Relaxed structures: GaAlSb2

A uniaxial stress strained GaAlSb2 along [11-20]. Positive strain is tensile. The atoms and the rest of the lattice relaxed, so that the only stress is the imposed one.

GaAlSb2 (P3m1), -1.5% uniaxial strain along [11-20], relaxed in PBEsol (VASP):
{"group": "Cm", "cell": {"a": 7.532, "b": 4.262, "c": 21.451, "beta": 90.01}, "sites": [["Al", "2a", 0.1669, 0.5, 0.1673], ["Al", "2a", 0.1671, 0.5, 0.834], ["Al", "2a", 0.333, 0, 0.6662], ["Ga", "2a", 0.1666, 0.5, 0.4996], ["Ga", "2a", 0.3331, 0, 0.3342], ["Ga", "2a", 0.3332, 0, 0.0009], ["Sb", "2a", 0.1639, 0.5, 0.6234], ["Sb", "2a", 0.1643, 0.5, 0.2922], ["Sb", "2a", 0.1644, 0.5, 0.9589], ["Sb", "2a", 0.3354, 0, 0.4579], ["Sb", "2a", 0.3359, 0, 0.1245], ["Sb", "2a", 0.3361, 0, 0.791]]}

GaAlSb2 (P3m1), -0.75% uniaxial strain along [11-20], relaxed in PBEsol (VASP):
{"group": "Cm", "cell": {"a": 7.514, "b": 4.295, "c": 21.427, "beta": 90.0}, "sites": [["Al", "2a", 0.1668, 0.5, 0.1671], ["Al", "2a", 0.1669, 0.5, 0.8339], ["Al", "2a", 0.3331, 0, 0.6661], ["Ga", "2a", 0.1667, 0.5, 0.4996], ["Ga", "2a", 0.3332, 0, 0.3341], ["Ga", "2a", 0.3332, 0, 0.0008], ["Sb", "2a", 0.1653, 0.5, 0.6235], ["Sb", "2a", 0.1655, 0.5, 0.2922], ["Sb", "2a", 0.1655, 0.5, 0.9589], ["Sb", "2a", 0.3344, 0, 0.458], ["Sb", "2a", 0.3346, 0, 0.1246], ["Sb", "2a", 0.3347, 0, 0.7911]]}

GaAlSb2 (P3m1), +0.75% uniaxial strain along [11-20], relaxed in PBEsol (VASP):
{"group": "Cm", "cell": {"a": 7.477, "b": 4.36, "c": 21.38, "beta": 90.01}, "sites": [["Al", "2a", 0.1665, 0.5, 0.666], ["Al", "2a", 0.3334, 0, 0.1669], ["Al", "2a", 0.3336, 0, 0.8337], ["Ga", "2a", 0.1665, 0.5, 0.3339], ["Ga", "2a", 0.1666, 0.5, 0.0006], ["Ga", "2a", 0.3333, 0, 0.4994], ["Sb", "2a", 0.1677, 0.5, 0.4582], ["Sb", "2a", 0.1679, 0.5, 0.1249], ["Sb", "2a", 0.1681, 0.5, 0.7913], ["Sb", "2a", 0.332, 0, 0.6238], ["Sb", "2a", 0.3321, 0, 0.2923], ["Sb", "2a", 0.3322, 0, 0.9591]]}

GaAlSb2 (P3m1), +1.5% uniaxial strain along [11-20], relaxed in PBEsol (VASP):
{"group": "Cm", "cell": {"a": 7.458, "b": 4.392, "c": 21.356, "beta": 90.01}, "sites": [["Al", "2a", 0.1663, 0.5, 0.6659], ["Al", "2a", 0.3335, 0, 0.1668], ["Al", "2a", 0.3339, 0, 0.8336], ["Ga", "2a", 0.1664, 0.5, 0.3338], ["Ga", "2a", 0.1665, 0.5, 0.0005], ["Ga", "2a", 0.3333, 0, 0.4993], ["Sb", "2a", 0.1687, 0.5, 0.4582], ["Sb", "2a", 0.1692, 0.5, 0.125], ["Sb", "2a", 0.1696, 0.5, 0.7914], ["Sb", "2a", 0.3306, 0, 0.6239], ["Sb", "2a", 0.331, 0, 0.2924], ["Sb", "2a", 0.331, 0, 0.9591]]}

GaAlSb2 (P3m1), +1.5% uniaxial strain along [11-20], other dimensions held, relaxed in PBEsol (VASP):
{"group": "Cm", "cell": {"a": 7.495, "b": 4.392, "c": 21.407, "beta": 90.0}, "sites": [["Al", "2a", 0.1664, 0.5, 0.6659], ["Al", "2a", 0.3335, 0, 0.1668], ["Al", "2a", 0.3338, 0, 0.8336], ["Ga", "2a", 0.1664, 0.5, 0.3337], ["Ga", "2a", 0.1665, 0.5, 0.0005], ["Ga", "2a", 0.3334, 0, 0.4994], ["Sb", "2a", 0.1682, 0.5, 0.4582], ["Sb", "2a", 0.1685, 0.5, 0.125], ["Sb", "2a", 0.1689, 0.5, 0.7914], ["Sb", "2a", 0.3313, 0, 0.6239], ["Sb", "2a", 0.3315, 0, 0.2924], ["Sb", "2a", 0.3316, 0, 0.9591]]}
